Relaxed structures: Rh2CoNiAl4

In Rh2CoNiAl4, every Rh atom was replaced by Ir or Pt. Each began in the structure of Rh2CoNiAl4, and the atoms and the lattice relaxed within its symmetry.

Ir2CoNiAl4 (P4/mmm), spin-polarized, relaxed in PBEsol (VASP):
{"group": "P4/mmm", "cell": {"a": 5.883, "c": 2.916}, "sites": [["Al", "4k", 0.2473, 0.2473, 0.5], ["Co", "1a", 0, 0, 0], ["Ir", "2f", 0, 0.5, 0], ["Ni", "1c", 0.5, 0.5, 0]]}
